Crystal record: PtRu3GeSi3 (Pm)

PtRu3GeSi3 was built from PtNi3GeSi3 (Pm; itself made from NiSi by substitution) by replacing Ni by Ru.

How was it computed?
PBE: plane-wave DFT, gave the structure
PET-OMat-S: machine-learned potential, relaxed for itself
r2SCAN+rVV10: meta-GGA DFT, relaxed for itself

Computing times, on virtual CPUs of a shared Intel Xeon (Granite Rapids) server
Method | k-points | One run
PBE | 8×12×7 | 4.2 min on 2 CPUs
r2SCAN+rVV10 | 8×12×7 | 2.2 min on 4 CPUs
PET-OMat-S | n/a | under 1 s on 1 CPU
One run is the wall time to compute the 8-atom cell from scratch, at fixed geometry with those k-points, plus any analysis of its bands, orbitals and charges, which differs between methods.

The cell's proportions changed by 25% as it relaxed. The density of states is a broadened average over interpolated bands, and can be 20% or more from the value at the Fermi level itself.

Where are the atoms?
{"space_group": "Pm (No. 6)", "abc_angstrom": [5.772, 3.083, 6.446], "angles": [90, 90.1, 90], "sites": [["Si", "1b", 0.8064, 0.5, 0.4347], ["Si", "1b", 0.316, 0.5, 0.0588], ["Si", "1a", 0.6768, 0, 0.9511], ["Ru", "1a", 0.5114, 0, 0.2963], ["Ru", "1b", 0.5002, 0.5, 0.7035], ["Ru", "1a", 0.0061, 0, 0.2], ["Ge", "1a", 0.1937, 0, 0.55], ["Pt", "1b", 0.9894, 0.5, 0.8057]]}

What does the calculation predict?
Property | Method and value
Formation energy (eV/atom) | PBE gives −0.531, PET-OMat-S gives −0.530, r2SCAN+rVV10 gives −0.563
Volume per atom (Å³) | PBE gives 14.34, PET-OMat-S gives 14.33, r2SCAN+rVV10 gives 13.96
Bulk modulus (GPa) | PET-OMat-S gives 196
Density of states at E_F (states/eV per atom) | PBE gives 0.50, r2SCAN+rVV10 gives 0.43

It has no band gap in PBE, and the states at the Fermi level are mainly Ru d.

What is known of its stability?
At 0 K, PET-OMat-S finds no imaginary vibration in a supercell of 16 atoms.